Crystal record: KIrO2 (P63/mmc)

This crystal was built from KRhO2 (P63/mmc) by replacing Rh by Ir.

How was it computed?
VASP relaxed the cell in r2SCAN, with PBE PAW potentials (O, K_sv, Ir), a 520 eV cutoff, Gaussian smearing of 0.02 eV. That geometry also served for the hybrid HSE06 (VASP).

Computing times, on virtual CPUs of a shared AMD EPYC server
Method | k-points | One run
r2SCAN (VASP) | 10×10×3 | not given
MS2 (GPAW) | 10×10×3 | 5.4 min on 2 CPUs
MN15 (VASP) | 5×5×2 | not given
HSE06 (VASP) | 5×5×2 | not given
One run is the wall time to compute the 8-atom cell from scratch, at fixed geometry with those k-points, plus any analysis of its bands, orbitals and charges, which differs between methods.

Spin-orbit coupling is left out of the properties listed below, though the crystal holds Ir. For the thermal conductivity, force constants were fitted to randomly displaced supercells, with k-meshes of their own, for the phonons' Boltzmann equation with three-phonon, four-phonon and isotope scattering. The crystal is perfect, ordered and at its 0 K volume, and conduction and scattering by electrons are left out. With r2SCAN or PBEsol, half of about 90 measured crystals came within a fifth and nine in ten within a factor of 2, not counting the softest and most anharmonic, for which no value is given. Where no program gave Born charges under r2SCAN, PBEsol's were used, which in eleven tests changed a value by up to 4%. A learned potential lacks long-range dipole forces, and is typically 10 to 25% from DFT.

Where are the atoms?
The crystal is hexagonal (P63/mmc). Its primitive cell in extended XYZ format, in Å:
8
Lattice="3.2847 0 0 -1.6424 2.8446 0 0 0 11.1226" pbc="T T T"
O 0 1.896 6.465
O 1.642 0.948 4.658
O 1.642 0.948 0.904
O 0 1.896 10.219
K 0 1.896 2.781
K 1.642 0.948 8.342
Ir 0 0 0
Ir 0 0 5.561

What does the calculation predict?
Property | Method and value
Band gap (eV) | r2SCAN gives 2.04, HSE06 gives 3.33
Formation energy (eV/atom) | r2SCAN gives −1.141
Volume per atom (Å³) | r2SCAN gives 12.99
Mean lattice thermal conductivity at 300 K (W/(m K)) | r2SCAN gives 47.5

In r2SCAN the gap is indirect; the valence edge is mainly Ir d and O p; the conduction edge is mainly Ir d. MN15 typically makes a semiconductor's gap 1.1 eV too wide. The hybrid MN15 in the program VASP disagrees on the band gap, giving 5.29 eV. The machine-learned potential PET-OMAD-S disagrees on the mean lattice thermal conductivity at 300 K, giving 30.5 W/(m K).

What is known of its stability?
At 0 K, r2SCAN finds no imaginary vibration at the zone centre.